Computed properties of ZrVP (P-62m)

ZrVP was derived from ZrMoP (P-62m) by replacing Mo by V.

The geometry is from PBEsol (our DFT code, 420 eV cutoff) under symmetry constraints. Values from the hybrid HSE06 (our DFT code), the machine-learned potential MACE-MPA-0 and r2SCAN (our DFT code) follow a separate relaxation.

Computing times, on virtual CPUs of a shared AMD EPYC server
Method | k-points | One run
PBEsol (our DFT code) | 6×6×10 | 74 s on 1 CPU
r2SCAN (our DFT code) | 6×6×10 | 1.8 min on 1 CPU
rMS-RPBEl (VASP) | 6×6×10 | not given
HSE06 (our DFT code) | 6×6×10 | 2 min on 12 CPUs
MACE-MPA-0 | n/a | under 1 s on 1 CPU
PBEsol+DMFT (w2dynamics) | 12×8×8 | not given
One run is the wall time to compute the 9-atom cell from scratch, at fixed geometry with those k-points, plus any analysis of its bands, orbitals and charges, which differs between methods. DMFT's k-points and times are for primitive cells, which can have fewer atoms, and one run covers its bands and all the iterations of its loop.

The formation energy's elemental references include orthorhombic P. HSE06 tends to make a metal's bands too wide and its moments too large, so a GGA is often nearer to measurement. The density of states is a broadened average over interpolated bands, and can be 20% or more from the value at the Fermi level itself. Bulk ZrVP was computed with parallel spins. At its relaxed geometry under PBEsol, one antiparallel start ends within 15 meV per magnetic atom, so the true order is left open.

Property | Method and value
Formation energy (eV/atom) | PBEsol gives −1.127, MACE-MPA-0 gives −1.070
Spin moment per atom (μB) | PBEsol gives 0.32, HSE06 gives 0.48, r2SCAN gives 0.45
Volume per atom (Å³) | PBEsol gives 14.98, MACE-MPA-0 gives 15.27
Bulk modulus (GPa) | PBEsol gives 181, MACE-MPA-0 gives 188
Density of states at E_F (states/eV per atom) | PBEsol gives 0.79, HSE06 gives 0.18, r2SCAN gives 0.29
Shear modulus (GPa) | PBEsol gives 111, MACE-MPA-0 gives 104
Debye temperature from elasticity (K) | PBEsol gives 559, MACE-MPA-0 gives 544
Highest phonon at Γ (cm⁻¹) | PBEsol gives 415, MACE-MPA-0 gives 413

It has no band gap in PBEsol, and the states at the Fermi level are mainly V d. It has none in HSE06 either. Dynamical mean-field theory (PBEsol+DMFT in w2dynamics; U = 4.9 eV and J = 0.64 eV on V d; a static U of 2 eV on P p) describes the paramagnet at 600 K. Such results depend on U and J, and some true Mott insulators stay metals. The paramagnet is a metal whose quasiparticles are damped, so its mass enhancement is rough. It has a mass enhancement of 1.6 and no large unscreened d moment.

At 0 K, PBEsol finds no imaginary vibration at the zone centre.

The crystal is hexagonal (P-62m). Its primitive cell in extended XYZ format, in Å:
9
Lattice="6.6671 0 0 -3.3336 5.7739 0 0 0 3.5033" pbc="T T T"
P 0 0 0
P 0 3.849 1.752
P 3.334 1.925 1.752
Zr 2.721 0 0
Zr 1.973 3.417 0
Zr -1.361 2.357 0
V 5.024 0 1.752
V 0.822 1.423 1.752
V -2.512 4.351 1.752